Computed properties of TiWPtAl (P4mm)

This crystal was built from TiRuPtAl (P4mm; itself made from RuAl by substitution) by replacing Ru by W.

How was it computed?
PBEsol: plane-wave DFT (VASP), gave the structure
SevenNet-l3i5: machine-learned potential, relaxed for itself

Computing times, on virtual CPUs of a shared server
Method | k-points | One run
PBEsol (VASP) | 12×12×6 | 65 s on 1 CPU
TPSS (VASP) | 12×12×6 | 2.6 min on 1 CPU
SevenNet-l3i5 | n/a | under 1 s on 1 CPU
One run is the wall time to compute the 4-atom cell from scratch, at fixed geometry with those k-points, plus any analysis of its bands, orbitals and charges, which differs between methods.

A machine-learned potential finds that this structure, once disturbed, distorts and gains at least 17 meV per atom. The plasma energy is the unscreened one, from the bands' slopes on the Fermi surface, which was sampled on a fine grid of its own, and not on the k-mesh. It is not the plasmon's energy, which is shifted by transitions between bands. Among metals that have been measured, Drude fits to optical data mostly come within 10% of such values for simple and noble metals. They are up to about 40% lower for transition metals and their compounds, and lower still for strongly correlated ones. The mean over directions is a root mean square, and can be far from the value in any one direction: here the values in the basal plane and along c differ by a factor of up to 1.9. Spin-orbit coupling can matter with Pt and W: in tests on metals with 5d elements, it lowered the plasma energy by 5% typically and 17% at most. The product ρλ of resistivity and mean free path follows from the Fermi surface alone, which was sampled on a fine grid of its own, and not on the k-mesh. It assumes one mean free path λ for all electrons, and gives neither ρ nor λ by itself. The smaller it is, the less resistivity a thin film's or wire's surfaces add. As a guide to real films it is rough: among metals that have been measured, fits to resistivity against thickness match it for some, and are larger for most, at times tenfold. The mean over directions is a harmonic one, and can be far from the value in any one direction: here the values in the basal plane and along c differ by a factor of up to 2.9. Spin-orbit coupling can matter with Pt and W: in tests on W and Pt, it raised ρλ by 10 to 25%.

Where are the atoms?
The crystal is tetragonal (P4mm). Its primitive cell in POSCAR format:
TiWPtAl
1.0
3.1685 0 0
0 3.1685 0
0 0 5.9961
Al Ti W Pt
1 1 1 1
Direct
0 0 0.5007
0 0 0.0051
0.5 0.5 0.2513
0.5 0.5 0.7428

What does the calculation predict?
Property | Method and value
Formation energy (eV/atom) | PBEsol gives −0.455, SevenNet-l3i5 gives −0.557
Volume per atom (Å³) | PBEsol gives 15.05, SevenNet-l3i5 gives 15.43
Drude plasma energy (mean over directions), in eV | PBEsol gives 4.36
Resistivity times mean free path, ρλ (mean over directions), in 10⁻¹⁶ Ω m² | PBEsol gives 10.7

It has no band gap in PBEsol, and the states at the Fermi level are mainly W d and Ti d.

What is known of its stability?
At 0 K, PBEsol finds no imaginary vibration at the zone centre.